Relaxed structures: Pb5S2I6

Sheets with different numbers of layers were taken from layered Pb5S2I6, stacked as in the bulk. Each sheet stands free in vacuum, and its atoms and in-plane lattice relaxed.

Pb5S2I6 (C2/m), relaxed in rVV10:
{"group": "C2/m", "cell": {"a": 14.509, "b": 4.492, "c": 14.799, "beta": 97.81}, "sites": [["I", "4i", 0.0705, 0.5, 0.6461], ["I", "4i", 0.1178, 0, 0.2037], ["I", "4i", 0.1394, 0.5, 0.9364], ["Pb", "2a", 0, 0, 0], ["Pb", "4i", 0.1257, 0, 0.4632], ["Pb", "4i", 0.2153, 0, 0.7626], ["S", "4i", 0.2194, 0.5, 0.4041]]}

A sheet of Pb5S2I6 (C2/m), 1 layer, relaxed in r2SCAN+rVV10:
13
Lattice="4.4622 0 0 -2.2311 15.6135 0 0 0 19.9013" pbc="T T F"
I 2.231 10.265 7.254
I 0 14.721 7.808
Pb 0 7.728 8.265
I 0 2.976 8.592
Pb 0 11.666 9.21
S 2.231 6.428 9.391
Pb 0 0 9.951
S 0 9.186 10.51
Pb 2.231 3.948 10.691
I 2.231 12.638 11.309
Pb 2.231 7.885 11.636
I 2.231 0.893 12.094
I 0 5.349 12.647

A sheet of Pb5S2I6 (C2/m), 1 layer, relaxed in rVV10:
13
Lattice="4.4955 0 0 -2.2478 15.7987 0 0 0 19.9013" pbc="T T F"
I 2.248 10.416 7.202
I 0 14.885 7.767
Pb 0 7.851 8.245
I 0 2.99 8.55
Pb 0 11.824 9.212
S 2.248 6.484 9.348
Pb 0 0 9.951
S 0 9.314 10.553
Pb 2.248 3.975 10.689
I 2.248 12.808 11.352
Pb 2.248 7.948 11.656
I 2.248 0.913 12.134
I 0 5.382 12.699

A sheet of Pb5S2I6 (C2/m), 2 layers, relaxed in r2SCAN+rVV10:
26
Lattice="4.4609 0 0 -2.2305 15.4041 0 0 0 26.7312" pbc="T T F"
I 2.23 9.335 6.645
I 0 15.05 7.834
Pb 0 11.26 8.078
Pb 0 6.971 8.403
S 0 9.213 9.823
I 0 3.25 10.033
S 2.23 6.405 9.997
Pb 2.23 15.353 10.077
I 2.23 12.185 10.215
Pb 2.23 8.743 11.437
Pb 2.23 4.484 11.998
I 0 15.145 12.428
I 0 6.711 13.181
I 0 11.108 13.55
I 0 2.674 14.303
Pb 2.23 13.336 14.733
Pb 2.23 9.077 15.294
I 2.23 5.635 16.516
Pb 2.23 2.467 16.655
S 2.23 11.415 16.734
I 0 14.57 16.698
S 0 8.607 16.908
Pb 0 10.849 18.328
Pb 0 6.559 18.653
I 0 2.77 18.897
I 2.23 8.485 20.086

A sheet of Pb5S2I6 (C2/m), 2 layers, relaxed in rVV10:
26
Lattice="4.5051 0 0 -2.2526 15.5718 0 0 0 26.7312" pbc="T T F"
I 2.253 9.501 6.571
I 0 15.187 7.788
Pb 0 11.45 8.058
Pb 0 7.093 8.322
S 0 9.34 9.81
S 2.253 6.459 9.936
I 0 3.272 9.954
Pb 2.253 15.532 10.072
I 2.253 12.327 10.255
Pb 2.253 8.821 11.439
Pb 2.253 4.507 11.973
I 0 15.34 12.468
I 0 6.757 13.201
I 0 11.257 13.53
I 0 2.674 14.263
Pb 2.253 13.507 14.758
Pb 2.253 9.193 15.292
I 2.253 5.686 16.476
Pb 2.253 2.482 16.659
S 2.253 11.555 16.795
I 0 14.742 16.777
S 0 8.674 16.921
Pb 0 10.921 18.409
Pb 0 6.563 18.673
I 0 2.826 18.943
I 2.253 8.513 20.16

A sheet of Pb5S2I6 (C2/m), 3 layers, relaxed in r2SCAN+rVV10:
39
Lattice="4.4599 0 0 -2.2299 15.3264 0 0 0 33.5611" pbc="T T F"
I 2.23 9.103 6.71
I 0 14.83 7.655
Pb 0 11.071 8.094
Pb 0 6.816 8.504
S 0 9.078 9.904
Pb 2.23 15.223 9.889
I 0 3.183 10.078
S 2.23 6.29 10.11
I 2.23 12.075 10.187
Pb 2.23 8.633 11.534
Pb 2.23 4.375 12.074
I 0 15.172 12.249
I 0 6.557 13.322
I 0 11.014 13.466
I 0 2.586 14.481
Pb 2.23 13.277 14.494
Pb 2.23 8.975 15.397
S 2.23 11.449 16.53
I 0 14.517 16.496
Pb 2.23 2.403 16.781
S 0 8.684 17.031
I 2.23 5.617 17.065
Pb 0 11.159 18.164
I 0 2.221 19.08
Pb 0 6.856 19.068
I 2.23 9.119 20.095
I 2.23 13.576 20.239
I 2.23 4.961 21.312
Pb 2.23 0.432 21.487
Pb 0 11.5 22.027
I 0 8.058 23.374
I 0 1.624 23.483
S 0 13.843 23.451
Pb 0 4.91 23.672
S 2.23 11.056 23.657
Pb 2.23 13.318 25.057
Pb 2.23 9.062 25.467
I 2.23 5.304 25.906
I 0 11.031 26.851

A sheet of Pb5S2I6 (C2/m), 3 layers, relaxed in rVV10:
39
Lattice="4.505 0 0 -2.2525 15.4878 0 0 0 33.5611" pbc="T T F"
I 2.252 9.233 6.639
I 0 14.942 7.578
Pb 0 11.233 8.067
Pb 0 6.912 8.434
Pb 2.252 15.388 9.847
S 0 9.185 9.895
I 0 3.203 9.992
S 2.252 6.328 10.063
I 2.252 12.208 10.212
Pb 2.252 8.694 11.542
Pb 2.252 4.375 12.057
I 0 15.37 12.252
I 0 6.58 13.36
I 0 11.138 13.425
I 0 2.576 14.436
Pb 2.252 13.447 14.462
Pb 2.252 9.058 15.374
S 2.252 11.581 16.522
I 0 14.673 16.526
Pb 2.252 2.429 16.781
I 2.252 5.672 17.035
S 0 8.764 17.039
Pb 0 11.288 18.187
I 0 2.282 19.125
Pb 0 6.898 19.099
I 2.252 9.208 20.136
I 2.252 13.766 20.201
I 2.252 4.975 21.309
Pb 2.252 0.483 21.505
Pb 0 11.652 22.019
I 0 8.137 23.349
S 0 14.017 23.498
I 0 1.655 23.569
Pb 0 4.958 23.714
S 2.252 11.16 23.666
Pb 2.252 13.433 25.127
Pb 2.252 9.112 25.494
I 2.252 5.404 25.983
I 0 11.112 26.922
